Relaxed structures: Mg2Nb2S7

In Mg2Nb2S7, a fraction x of the Mg atoms was replaced by Cd. Every composition used one cell of 11 atoms with 2 of these sites, and the atoms and the lattice relaxed.

Mg2Nb2S7 (C2/m), relaxed in WC (SIESTA):
{"group": "C2/m", "cell": {"a": 7.647, "b": 11.048, "c": 6.314, "beta": 96.1}, "sites": [["Mg", "4g", 0, 0.3075, 0], ["Nb", "4i", 0.2206, 0.5, 0.608], ["S", "2c", 0, 0, 0.5], ["S", "4i", 0.0865, 0.5, 0.2538], ["S", "8j", 0.2401, 0.1846, 0.2251]]}

MgCdNb2S7 (C2), relaxed in PBEsol (our DFT code):
{"group": "C2", "cell": {"a": 7.696, "b": 11.126, "c": 6.361, "beta": 96.57}, "sites": [["Cd", "2a", 0, 0.2903, 0], ["Mg", "2a", 0, 0.6941, 0], ["Nb", "4c", 0.2213, 0.501, 0.6014], ["S", "2b", 0, 0.0003, 0.5], ["S", "4c", 0.0824, 0.5016, 0.2567], ["S", "4c", 0.2408, 0.8197, 0.2214], ["S", "4c", 0.2451, 0.6854, 0.7661]]}

MgCdNb2S7 (C2), relaxed in r2SCAN (our DFT code):
{"group": "C2", "cell": {"a": 7.803, "b": 11.269, "c": 6.425, "beta": 97.8}, "sites": [["Cd", "2a", 0, 0.2979, 0], ["Mg", "2a", 0, 0.6874, 0], ["Nb", "4c", 0.2281, 0.5002, 0.6064], ["S", "2b", 0, 0.0136, 0.5], ["S", "4c", 0.0804, 0.4994, 0.2626], ["S", "4c", 0.2309, 0.8218, 0.2258], ["S", "4c", 0.2488, 0.6791, 0.7867]]}

MgCdNb2S7 (C2), relaxed in MS1 (VASP):
{"group": "C2", "cell": {"a": 7.823, "b": 11.351, "c": 6.452, "beta": 98.33}, "sites": [["Cd", "2a", 0, 0.2978, 0], ["Mg", "2a", 0, 0.6846, 0], ["Nb", "4c", 0.2305, 0.5001, 0.6077], ["S", "2b", 0, 0.0201, 0.5], ["S", "4c", 0.078, 0.4985, 0.2649], ["S", "4c", 0.225, 0.8239, 0.2282], ["S", "4c", 0.2485, 0.6763, 0.7957]]}

MgCdNb2S7 (C2), relaxed in WC (SIESTA):
{"group": "C2", "cell": {"a": 7.703, "b": 11.024, "c": 6.341, "beta": 96.26}, "sites": [["Cd", "2a", 0, 0.2882, 0], ["Mg", "2a", 0, 0.6957, 0], ["Nb", "4c", 0.2202, 0.5014, 0.6002], ["S", "2b", 0, 0.0001, 0.5], ["S", "4c", 0.0835, 0.5006, 0.2542], ["S", "4c", 0.2423, 0.6904, 0.7567], ["S", "4c", 0.2444, 0.8157, 0.2283]]}

Cd2Nb2S7 (C2/m), unstable to distortion according to a learned potential, relaxed in PBEsol (our DFT code):
{"group": "C2/m", "cell": {"a": 7.541, "b": 11.841, "c": 6.351, "beta": 90.69}, "sites": [["Cd", "4g", 0, 0.2499, 0], ["Nb", "4i", 0.2036, 0.5, 0.607], ["S", "2c", 0, 0, 0.5], ["S", "4i", 0.1006, 0.5, 0.2633], ["S", "8j", 0.2453, 0.3238, 0.7702]]}

Cd2Nb2S7 (C2/m), unstable to distortion according to a learned potential, relaxed in r2SCAN (our DFT code):
{"group": "C2/m", "cell": {"a": 7.645, "b": 11.821, "c": 6.49, "beta": 91.65}, "sites": [["Cd", "4g", 0, 0.2567, 0], ["Nb", "4i", 0.208, 0.5, 0.6074], ["S", "2c", 0, 0, 0.5], ["S", "4i", 0.0983, 0.5, 0.2715], ["S", "8j", 0.2458, 0.3241, 0.7722]]}

Cd2Nb2S7 (C2/m), unstable to distortion according to a learned potential, relaxed in MS1 (VASP):
{"group": "C2/m", "cell": {"a": 7.603, "b": 12.14, "c": 6.532, "beta": 90.71}, "sites": [["Cd", "4g", 0, 0.2483, 0], ["Nb", "4i", 0.2051, 0.5, 0.6125], ["S", "2c", 0, 0, 0.5], ["S", "4i", 0.1029, 0.5, 0.2763], ["S", "8j", 0.2446, 0.3291, 0.7786]]}
